Relaxed structures: Zn2AsF

Hydrostatic pressure was applied to Zn2AsF. The atoms and the lattice relaxed at each pressure.

Zn2AsF (R3m), at 5 GPa, relaxed in PBEsol:
{"group": "R3m", "cell": {"a": 4.132, "c": 12.061}, "sites": [["As", "3a", 0, 0, 0.859], ["F", "3a", 0, 0, 0.3335], ["Zn", "3a", 0, 0, 0.0581], ["Zn", "3a", 0, 0, 0.4994]]}

Zn2AsF (R3m), at 10 GPa, relaxed in PBEsol:
{"group": "R3m", "cell": {"a": 4.129, "c": 11.372}, "sites": [["As", "3a", 0, 0, 0.8583], ["F", "3a", 0, 0, 0.325], ["Zn", "3a", 0, 0, 0.0669], ["Zn", "3a", 0, 0, 0.4999]]}

Zn2AsF (R3m), at 15 GPa, relaxed in PBEsol:
{"group": "R3m", "cell": {"a": 4.346, "c": 9.22}, "sites": [["As", "3a", 0, 0, 0.1876], ["F", "3a", 0, 0, 0.6873], ["Zn", "3a", 0, 0, 0.4569], ["Zn", "3a", 0, 0, 0.9181]]}
